Relaxed structures: In3GaP3Sb

One point defect at a time was put into In3GaP3Sb: P vacancy (next to 1 Ga and 3 In); P-on-Ga antisite; Ga interstitial. The perfect cell has 32 atoms. Its lattice was held, and the atoms relaxed.

A neutral P vacancy (next to 1 Ga and 3 In) in In3GaP3Sb (Amm2), 32-atom cell, relaxed in r2SCAN:
31
Lattice="-8.4429 0 0 4.2214 -8.4006 0 0 0 11.9374" pbc="T T T"
Ga 2.111 -8.264 0.048
Ga -2.111 -8.381 0.152
P -2.111 -1.94 1.338
P -2.111 -6.369 1.443
P 2.111 -6.351 1.483
P -6.332 -2.016 1.461
In -4.194 -6.368 2.94
In -0.027 -6.368 2.94
In -4.159 -2.064 2.892
In -0.062 -2.064 2.892
P -4.184 -0.031 4.479
P -0.038 -0.031 4.479
Sb -4.072 -4.235 4.725
Sb -0.15 -4.235 4.725
In -6.332 -0.575 5.675
In -2.111 -0.06 6.039
Ga 2.111 -4.311 6.054
Ga -2.111 -4.5 6.672
P 2.111 -6.245 7.415
P -6.332 -2.336 7.478
P -2.111 -2.222 7.496
In -4.011 -5.964 8.591
In -0.21 -5.964 8.591
In -4.207 -2.111 8.968
In -0.015 -2.111 8.968
Sb -4.161 -8.177 10.455
Sb -0.061 -8.177 10.455
P -4.224 -4.173 10.455
P 0.003 -4.173 10.455
In -2.111 -4.177 11.907
In 2.111 -4.2 11.927

A neutral P vacancy (next to 1 Ga and 3 In) in In3GaP3Sb (Amm2), 32-atom cell, relaxed in PBEsol:
31
Lattice="-8.4061 0 0 4.2031 -8.3621 0 0 0 11.8766" pbc="T T T"
Ga 2.102 -8.218 0.043
Ga -2.102 -8.348 0.153
P -2.102 -1.93 1.322
P -2.102 -6.338 1.435
P 2.102 -6.315 1.483
P -6.305 -2.016 1.453
In -4.173 -6.329 2.929
In -0.03 -6.329 2.929
In -4.139 -2.054 2.875
In -0.064 -2.054 2.875
P -4.165 -0.029 4.453
P -0.038 -0.029 4.453
Sb -4.033 -4.208 4.713
Sb -0.17 -4.208 4.713
In -6.305 -0.579 5.652
Ga 2.102 -4.296 6.016
In -2.102 -0.067 6.005
Ga -2.102 -4.504 6.672
P 2.102 -6.226 7.381
P -6.305 -2.336 7.449
P -2.102 -2.218 7.457
In -3.98 -5.933 8.528
In -0.223 -5.933 8.528
In -4.187 -2.097 8.926
In -0.016 -2.097 8.926
Sb -4.14 -8.123 10.394
Sb -0.064 -8.123 10.394
P -4.205 -4.161 10.396
P 0.002 -4.161 10.396
In -2.102 -4.161 11.845
In 2.102 -4.186 11.864

A neutral P-on-Ga antisite in In3GaP3Sb (Amm2), 32-atom cell, spin-polarized, relaxed in r2SCAN:
{"group": "Cmm2", "cell": {"a": 8.443, "b": 16.801, "c": 11.937}, "sites": [["Ga", "2a", 0, 0, 0.0196], ["Ga", "4e", 0, 0.2487, 0.5147], ["In", "2a", 0, 0, 0.4955], ["In", "2b", 0, 0.5, 0.4964], ["In", "4e", 0, 0.2435, 0.9972], ["In", "8f", 0.2462, 0.3798, 0.2419], ["In", "8f", 0.2467, 0.3687, 0.7434], ["P", "2b", 0, 0.5, 0.0229], ["P", "4c", 0.25, 0.25, 0.8745], ["P", "4d", 0.2482, 0.5, 0.3724], ["P", "4e", 0, 0.1185, 0.1231], ["P", "4e", 0, 0.1282, 0.6218], ["P", "4e", 0, 0.3705, 0.6188], ["P", "4e", 0, 0.3707, 0.1154], ["Sb", "4c", 0.25, 0.25, 0.3859], ["Sb", "4d", 0.247, 0.5, 0.8883]]}

A neutral P-on-Ga antisite in In3GaP3Sb (Amm2), 32-atom cell, spin-polarized, relaxed in PBEsol:
{"group": "Cmm2", "cell": {"a": 8.406, "b": 16.724, "c": 11.877}, "sites": [["Ga", "2a", 0, 0, 0.0202], ["Ga", "4e", 0, 0.2484, 0.5147], ["In", "2a", 0, 0, 0.4959], ["In", "2b", 0, 0.5, 0.4966], ["In", "4e", 0, 0.2438, 0.9972], ["In", "8f", 0.246, 0.3801, 0.2418], ["In", "8f", 0.2466, 0.3688, 0.7434], ["P", "2b", 0, 0.5, 0.0225], ["P", "4c", 0.25, 0.25, 0.8746], ["P", "4d", 0.2484, 0.5, 0.3727], ["P", "4e", 0, 0.1191, 0.1234], ["P", "4e", 0, 0.1279, 0.6222], ["P", "4e", 0, 0.3706, 0.6186], ["P", "4e", 0, 0.3721, 0.1146], ["Sb", "4c", 0.25, 0.25, 0.3854], ["Sb", "4d", 0.2473, 0.5, 0.8886]]}

A neutral Ga interstitial in In3GaP3Sb (Amm2), 32-atom cell, relaxed in r2SCAN:
{"group": "Cmm2", "cell": {"a": 8.443, "b": 16.801, "c": 11.937}, "sites": [["Ga", "2a", 0, 0, 0.0285], ["Ga", "2b", 0, 0.5, 0.0138], ["Ga", "2b", 0, 0.5, 0.7414], ["Ga", "4e", 0, 0.2471, 0.5109], ["In", "2a", 0, 0, 0.4982], ["In", "2b", 0, 0.5, 0.4901], ["In", "4e", 0, 0.2507, 0.0014], ["In", "8f", 0.2436, 0.1347, 0.7424], ["In", "8f", 0.248, 0.3808, 0.2436], ["P", "4c", 0.25, 0.25, 0.8786], ["P", "4d", 0.2475, 0, 0.3739], ["P", "4e", 0, 0.1224, 0.1245], ["P", "4e", 0, 0.1289, 0.6171], ["P", "4e", 0, 0.3677, 0.6181], ["P", "4e", 0, 0.3804, 0.1202], ["Sb", "4c", 0.25, 0.25, 0.384], ["Sb", "4d", 0.2393, 0, 0.8874]]}

A neutral Ga interstitial in In3GaP3Sb (Amm2), 32-atom cell, relaxed in PBEsol:
{"group": "Cmm2", "cell": {"a": 8.406, "b": 16.724, "c": 11.877}, "sites": [["Ga", "2a", 0, 0, 0.0323], ["Ga", "2b", 0, 0.5, 0.0125], ["Ga", "2b", 0, 0.5, 0.7436], ["Ga", "4e", 0, 0.2472, 0.5113], ["In", "2a", 0, 0, 0.4975], ["In", "2b", 0, 0.5, 0.49], ["In", "4e", 0, 0.2509, 0.0006], ["In", "8f", 0.2439, 0.1341, 0.7422], ["In", "8f", 0.2473, 0.3806, 0.2432], ["P", "4c", 0.25, 0.25, 0.878], ["P", "4d", 0.2476, 0, 0.3735], ["P", "4e", 0, 0.1237, 0.1253], ["P", "4e", 0, 0.1284, 0.617], ["P", "4e", 0, 0.3685, 0.6179], ["P", "4e", 0, 0.3802, 0.1194], ["Sb", "4c", 0.25, 0.25, 0.3841], ["Sb", "4d", 0.2365, 0, 0.8885]]}
